Relaxed structures: Ti2Pb

Superlattices of Ti2Pb and Ti2In were built with (001) interfaces. Each has n planes of Pb and then n of In, and n was varied. Indices refer to the conventional cell of the ordered crystal (Cmcm). Each stands free: its atoms and lattice relaxed, so the two kinds of layer share one in-plane lattice. The two pure crystals are given unstrained, in the same structure.

Ti4InPb (Amm2), 1 + 1 superlattice, relaxed in PBEsol (GPAW) (doubtful: it relaxed to a cell whose proportions differ from the given one's by over 8%):
{"group": "Amm2", "cell": {"a": 4.38, "b": 3.675, "c": 13.553}, "sites": [["In", "2b", 0.5, 0, 0.4048], ["Pb", "2a", 0, 0, 0.5939], ["Ti", "2a", 0, 0, 0.2571], ["Ti", "2a", 0, 0, 0.9171], ["Ti", "2b", 0.5, 0, 0.0817], ["Ti", "2b", 0.5, 0, 0.7454]]}

Ti4InPb (C2/m), 2 + 2 superlattice, relaxed in PBEsol (GPAW):
{"group": "C2/m", "cell": {"a": 13.466, "b": 3.732, "c": 8.684, "beta": 90.07}, "sites": [["In", "4i", 0.0909, 0.5, 0.3769], ["Pb", "4i", 0.0958, 0.5, 0.8723], ["Ti", "4i", 0.0807, 0, 0.128], ["Ti", "4i", 0.0867, 0, 0.62], ["Ti", "4i", 0.2423, 0.5, 0.1276], ["Ti", "4i", 0.2498, 0.5, 0.6223]]}

Ti2In (Cmcm), relaxed in r2SCAN (VASP):
{"group": "Cmcm", "cell": {"a": 3.918, "b": 13.382, "c": 4.218}, "sites": [["In", "4c", 0, 0.411, 0.75], ["Ti", "4c", 0, 0.086, 0.75], ["Ti", "4c", 0, 0.2485, 0.25]]}

Ti2In (Cmcm), relaxed in PBEsol (GPAW):
{"group": "Cmcm", "cell": {"a": 3.866, "b": 13.24, "c": 4.177}, "sites": [["In", "4c", 0, 0.4113, 0.75], ["Ti", "4c", 0, 0.086, 0.75], ["Ti", "4c", 0, 0.249, 0.25]]}
